Nb6MoRh (Pmmm)

This crystal was modelled from Nb6MoRu (I4/mmm) by rearranging the Mo and Ru atoms into a pattern of space group Pmmm, then replacing Ru by Rh.

Method
Structure relaxed by r2SCAN in the program VASP. Also run on that structure: all-electron LDA (FLEUR). Relaxed separately: PBEsol (Quantum ESPRESSO) and the machine-learned potential MACE-MPA-0.

Computing times, on virtual CPUs of a shared Intel Xeon server
Method | k-points | One run
r2SCAN (VASP) | 11×6×6 | not given
r2SCAN (GPAW) | 11×6×6 | 7 min on 8 CPUs
PBEsol (Quantum ESPRESSO) | 11×6×6 | not given
LDA (FLEUR) | 11×6×6 | not given
mBEEF (VASP) | 11×6×6 | not given
MACE-MPA-0 | n/a | under 1 s on 1 CPU
One run is the wall time to compute the 8-atom cell from scratch, at fixed geometry with those k-points, plus any analysis of its bands, orbitals and charges, which differs between methods.

The density of states is a broadened average over interpolated bands, and can be 20% or more from the value at the Fermi level itself. A review of the runs doubts the density of states, as the k-mesh, or the interpolation on it, may be too coarse.

Structure
data_Nb6MoRh
_symmetry_space_group_name_H-M 'Pmmm'
_symmetry_Int_Tables_number 47
_cell_length_a 3.26
_cell_length_b 6.448
_cell_length_c 6.508
_cell_angle_alpha 90
_cell_angle_beta 90
_cell_angle_gamma 90
loop_
_atom_site_label
_atom_site_fract_x
_atom_site_fract_y
_atom_site_fract_z
Nb1 0 0 0.5
Nb2 0 0.5 0.5
Nb3 0.5 0.248 0.2452
Mo1 0 0 0
Rh1 0 0.5 0

Properties
Property | Method and value
Formation energy (eV/atom) | r2SCAN gives −0.198, PBEsol gives −0.177, MACE-MPA-0 gives −0.175
Volume per atom (Å³) | r2SCAN gives 17.10, PBEsol gives 16.68, MACE-MPA-0 gives 17.33
Bulk modulus (GPa) | MACE-MPA-0 gives 226
Density of states at E_F (states/eV per atom) | r2SCAN gives 0.58, PBEsol gives 0.62, LDA gives 0.64

It has no band gap in r2SCAN, and the states at the Fermi level are mainly Nb d.

Stability
At 0 K, MACE-MPA-0 finds no imaginary vibration in a supercell of 16 atoms.